Relaxed structures: Ta2RuPt

A uniaxial stress strained Ta2RuPt along [001]. Positive strain is tensile. The atoms and the rest of the lattice relaxed, so that the only stress is the imposed one.

Ta2RuPt (Cmmm), -1.6% uniaxial strain along [001], relaxed in r2SCAN (VASP):
{"group": "Cmmm", "cell": {"a": 7.596, "b": 8.193, "c": 4.106}, "sites": [["Pt", "4e", 0.25, 0.25, 0], ["Ru", "4h", 0.2224, 0.5, 0.5], ["Ta", "2a", 0, 0, 0], ["Ta", "2b", 0, 0.5, 0], ["Ta", "4j", 0, 0.2229, 0.5]]}

Ta2RuPt (Cmmm), -1.6% uniaxial strain along [001], relaxed in PBEsol (VASP):
{"group": "Cmmm", "cell": {"a": 7.631, "b": 8.088, "c": 4.063}, "sites": [["Pt", "4e", 0.25, 0.25, 0], ["Ru", "4h", 0.2315, 0.5, 0.5], ["Ta", "2a", 0, 0, 0], ["Ta", "2b", 0, 0.5, 0], ["Ta", "4j", 0, 0.2308, 0.5]]}

Ta2RuPt (Cmmm), -0.8% uniaxial strain along [001], relaxed in r2SCAN (VASP):
{"group": "Cmmm", "cell": {"a": 7.58, "b": 8.16, "c": 4.14}, "sites": [["Pt", "4e", 0.25, 0.25, 0], ["Ru", "4h", 0.2216, 0.5, 0.5], ["Ta", "2a", 0, 0, 0], ["Ta", "2b", 0, 0.5, 0], ["Ta", "4j", 0, 0.2218, 0.5]]}

Ta2RuPt (Cmmm), -0.8% uniaxial strain along [001], relaxed in PBEsol (VASP):
{"group": "Cmmm", "cell": {"a": 7.592, "b": 8.077, "c": 4.096}, "sites": [["Pt", "4e", 0.25, 0.25, 0], ["Ru", "4h", 0.2273, 0.5, 0.5], ["Ta", "2a", 0, 0, 0], ["Ta", "2b", 0, 0.5, 0], ["Ta", "4j", 0, 0.2268, 0.5]]}

Ta2RuPt (Cmmm), +0.8% uniaxial strain along [001], relaxed in r2SCAN (VASP):
{"group": "Cmmm", "cell": {"a": 7.552, "b": 8.098, "c": 4.206}, "sites": [["Pt", "4e", 0.25, 0.25, 0], ["Ru", "4h", 0.2202, 0.5, 0.5], ["Ta", "2a", 0, 0, 0], ["Ta", "2b", 0, 0.5, 0], ["Ta", "4j", 0, 0.22, 0.5]]}

Ta2RuPt (Cmmm), +0.8% uniaxial strain along [001], relaxed in PBEsol (VASP):
{"group": "Cmmm", "cell": {"a": 7.55, "b": 8.026, "c": 4.162}, "sites": [["Pt", "4e", 0.25, 0.25, 0], ["Ru", "4h", 0.2238, 0.5, 0.5], ["Ta", "2a", 0, 0, 0], ["Ta", "2b", 0, 0.5, 0], ["Ta", "4j", 0, 0.2234, 0.5]]}

Ta2RuPt (Cmmm), +1.6% uniaxial strain along [001], relaxed in r2SCAN (VASP):
{"group": "Cmmm", "cell": {"a": 7.54, "b": 8.066, "c": 4.24}, "sites": [["Pt", "4e", 0.25, 0.25, 0], ["Ru", "4h", 0.2196, 0.5, 0.5], ["Ta", "2a", 0, 0, 0], ["Ta", "2b", 0, 0.5, 0], ["Ta", "4j", 0, 0.2192, 0.5]]}

Ta2RuPt (Cmmm), +1.6% uniaxial strain along [001], relaxed in PBEsol (VASP):
{"group": "Cmmm", "cell": {"a": 7.535, "b": 7.999, "c": 4.195}, "sites": [["Pt", "4e", 0.25, 0.25, 0], ["Ru", "4h", 0.2228, 0.5, 0.5], ["Ta", "2a", 0, 0, 0], ["Ta", "2b", 0, 0.5, 0], ["Ta", "4j", 0, 0.2223, 0.5]]}

Ta2RuPt (Cmmm), +1.6% uniaxial strain along [001], other dimensions held, relaxed in r2SCAN (VASP):
{"group": "Cmmm", "cell": {"a": 7.565, "b": 8.129, "c": 4.24}, "sites": [["Pt", "4e", 0.25, 0.25, 0], ["Ru", "4h", 0.2193, 0.5, 0.5], ["Ta", "2a", 0, 0, 0], ["Ta", "2b", 0, 0.5, 0], ["Ta", "4j", 0, 0.219, 0.5]]}

Ta2RuPt (Cmmm), +1.6% uniaxial strain along [001], other dimensions held, relaxed in PBEsol (VASP):
{"group": "Cmmm", "cell": {"a": 7.566, "b": 8.055, "c": 4.195}, "sites": [["Pt", "4e", 0.25, 0.25, 0], ["Ru", "4h", 0.2228, 0.5, 0.5], ["Ta", "2a", 0, 0, 0], ["Ta", "2b", 0, 0.5, 0], ["Ta", "4j", 0, 0.2224, 0.5]]}
